Tetragonal Ga4AlN5 from first principles

The starting structure is that of GaN (F-43m), with 1/5 of the Ga replaced by Al in one ordered arrangement.

The geometry is from PBEsol (VASP, 520 eV cutoff) under symmetry constraints. Single-point runs followed with the hybrid HSE06@PBE (GPAW). Values from the machine-learned potential PET-MAD-S 1.6 follow a separate relaxation.

Computing times, on virtual CPUs of a shared server
Method | k-points | One run
PBEsol (VASP) | 7×7×7 | not given
HSE06@PBE (GPAW) | 4×4×4 | 4 min on 2 CPUs
PET-MAD-S 1.6 | n/a | under 1 s on 1 CPU
One run is the wall time to compute the 10-atom cell from scratch, at fixed geometry with those k-points, plus any analysis of its bands, orbitals and charges, which differs between methods.

The crystal is tetragonal (I-4). Its primitive cell in JSON:
{"lattice_angstrom": [[-3.5354, 3.5354, 2.2363], [3.5354, -3.5354, 2.2363], [3.5354, 3.5354, -2.2363]], "species": ["N", "N", "N", "N", "N", "Al", "Ga", "Ga", "Ga", "Ga"], "fractional": [[0.75, 0.25, 0.5], [0.3537, 0.4522, 0.2932], [0.9395, 0.6463, 0.0985], [0.5478, 0.841, 0.9015], [0.159, 0.0605, 0.7068], [0.5, 0.5, 0.0], [0.1008, 0.7013, 0.8016], [0.7008, 0.8992, 0.6005], [0.2987, 0.1003, 0.3995], [0.8997, 0.2992, 0.1984]]}

Band gap (eV): PBEsol gives 2.18, HSE06@PBE gives 3.51
Formation energy (eV/atom): PBEsol gives −0.796, PET-MAD-S 1.6 gives −0.867
Volume per atom (Å³): PBEsol gives 11.18, PET-MAD-S 1.6 gives 11.18
Bulk modulus (GPa): PBEsol gives 191, PET-MAD-S 1.6 gives 193

In PBEsol the gap is direct; the valence edge is mainly N p; the conduction edge is mainly N s and Ga s.

The measured band gap is 3.705 eV at 8 K (Fanget et al., 2002; on samples of about this composition whose sites are disordered), while HSE06@PBE gives 3.51 eV.

At 0 K, PBEsol finds no imaginary vibration at the zone centre.